Monoclinic C4H9AsO4S from first principles

This crystal was modelled from C4H9NO4S (Pc) by replacing N by As.

We optimised the atoms and lattice with plane-wave HSE06+D3 in VASP, keeping the symmetry. For comparison we relaxed it with r2SCAN+D3(BJ) (our DFT code).

Computing times, on virtual CPUs of a shared AMD EPYC server
Method | k-points | One run
HSE06+D3 (VASP) | 2×3×2 | not given
r2SCAN+D3(BJ) (our DFT code) | 3×4×2 | 1.7 min on 1 CPU
r2SCAN+D4 (our DFT code) | 3×4×2 | 43 s on 1 CPU
TASK (VASP) | 3×4×2 | not given
HSE03 (our DFT code) | 2×2×1 | 50 s on 1 CPU
One run is the wall time to compute the 38-atom cell from scratch, at fixed geometry with those k-points, plus any analysis of its bands, orbitals and charges, which differs between methods. Semilocal runs correct the energies, forces and stresses of HSE06+D3 (VASP) for a coarse k-mesh, and a single run's time leaves them out.

The formation energy's elemental references include diamond-cubic C and the S8 molecule. HSE06+D3 (VASP): In tests on layered crystals, this functional mostly had a layer's own lattice within 1%, but put the layers 2 to 3% too far apart. The HSE06+D3 k-mesh is coarse, which can put its gap about 0.05 eV off.

Property | Method and value
Band gap (eV) | HSE06+D3 gives 5.32, r2SCAN+D3(BJ) gives 4.31
Formation energy (eV/atom) | r2SCAN+D3(BJ) gives −0.458
Volume per atom (Å³) | HSE06+D3 gives 11.34, r2SCAN+D3(BJ) gives 11.00

In HSE06+D3 the valence edge is mainly S p.

data_C4H9AsO4S
_symmetry_space_group_name_H-M 'Pc'
_symmetry_Int_Tables_number 7
_cell_length_a 7.283
_cell_length_b 5.235
_cell_length_c 13.202
_cell_angle_alpha 90
_cell_angle_beta 121.13
_cell_angle_gamma 90
loop_
_atom_site_label
_atom_site_fract_x
_atom_site_fract_y
_atom_site_fract_z
H1 0.1269 0.6534 0.0127
H2 0.1341 0.5878 0.4218
H3 0.6309 0.6003 0.2366
H4 0.5897 0.3703 0.321
H5 0.6906 0.1587 0.1414
H6 0.0183 0.3881 0.1767
H7 0.7783 0.1512 0.9931
H8 0.0091 0.0824 0.6772
H9 0.3725 0.0365 0.378
C1 0.3835 0.32 0.479
C2 0.2336 0.5243 0.0021
C3 0.5085 0.5007 0.2455
C4 0.3851 0.6919 0.2745
As1 0.878 0.1554 0.1241
O1 0.2792 0.1365 0.4031
O2 0.5751 0.638 0.024
O3 0.1935 0.6493 0.243
O4 0.49 0.1145 0.8331
S1 0.3528 0.2983 0.1203